Relaxed structures: In8GaSi

In In8GaSi, every In atom was replaced by Al or Cd. Each began in the structure of In8GaSi, and the atoms and the lattice relaxed within its symmetry.

In8GaSi (P1), relaxed in GAM (VASP):
10
Lattice="6.1815 0.1512 -0.4856 2.4341 5.3533 0.1179 2.0103 1.4466 7.5235" pbc="T T T"
In 2.03 1.146 0.038
In 5.027 1.754 1.142
Si 3.146 4.271 1.549
In 5.823 4.734 2.819
In 1.723 2.144 2.985
In 8.945 5.062 3.95
In 4.618 2.217 4.413
Ga 7.541 2.693 5.549
In 5.564 5.12 6.147
In 8.712 5.614 7.188

Al8GaSi (P1), relaxed in GAM (VASP):
10
Lattice="4.7707 -0.0998 0.1271 1.6699 4.4731 -0.2086 2.2105 0.4258 6.9619" pbc="T T T"
Al 1.607 1.095 0.026
Al 4.831 3.282 -0.016
Si 2.409 3.425 1.25
Al 3.959 1.141 1.434
Al 1.543 1.28 2.688
Al 4.761 3.469 2.671
Al 7.114 3.511 4.086
Al 3.892 1.326 4.173
Al 4.689 3.663 5.501
Ga 6.24 1.377 5.625

Al8GaSi (P1), relaxed in HSE06 (our DFT code):
10
Lattice="4.9089 -0.1046 0.1291 1.716 4.5991 -0.1937 2.2723 0.4687 7.1155" pbc="T T T"
Al 1.651 1.119 0.018
Al 4.975 3.374 -0.021
Si 2.472 3.526 1.289
Al 4.073 1.181 1.471
Al 1.585 1.333 2.769
Al 4.892 3.582 2.755
Al 7.316 3.629 4.214
Al 4.003 1.381 4.267
Al 4.823 3.784 5.613
Ga 6.424 1.439 5.764

Cd8GaSi (P1), relaxed in HSE06 (our DFT code):
10
Lattice="6.2333 -0.0576 -0.7224 2.208 4.6546 -0.5054 1.6609 0.4539 7.3334" pbc="T T T"
Cd 2.193 0.994 -0.203
Cd 4.939 1.141 0.938
Si 2.922 3.542 0.952
Cd 5.516 3.646 2.24
Cd 1.483 1.533 2.639
Cd 8.591 3.892 3.199
Cd 4.224 1.355 4.1
Ga 7.344 1.591 4.905
Cd 5.139 3.716 5.403
Cd 8.161 3.844 6.355

Cd8GaSi (P1), held on the lattice of In8GaSi, relaxed in PBEsol (our DFT code):
10
Lattice="5.8887 -0.0796 -0.3973 2.1173 5.3751 0.0824 1.968 1.304 7.4679" pbc="T T T"
Cd 1.822 0.716 0.471
Si 3.325 3.312 0.976
Cd 4.893 1.085 1.222
Cd 7.434 2.43 2.625
Cd 5.161 4.457 2.842
Cd 8.112 5.361 3.844
Cd 3.812 2.892 5.069
Ga 6.851 2.411 5.641
Cd 5.732 5.26 5.742
Cd 8.617 4.994 6.935

Cd8GaSi (P1), held on the lattice of In8GaSi, relaxed in HSE06 (our DFT code):
10
Lattice="6.0096 -0.0868 -0.4396 2.1543 5.4345 0.0804 1.9587 1.3317 7.5433" pbc="T T T"
Cd 1.765 0.705 0.435
Si 3.344 3.313 0.922
Cd 4.947 1.139 1.298
Cd 5.208 4.467 2.778
Cd 1.587 2.548 3.032
Cd 8.261 5.433 3.918
Cd 3.935 2.87 5.062
Ga 7.084 2.51 5.69
Cd 5.761 5.281 5.753
Cd 8.721 5.131 7.032
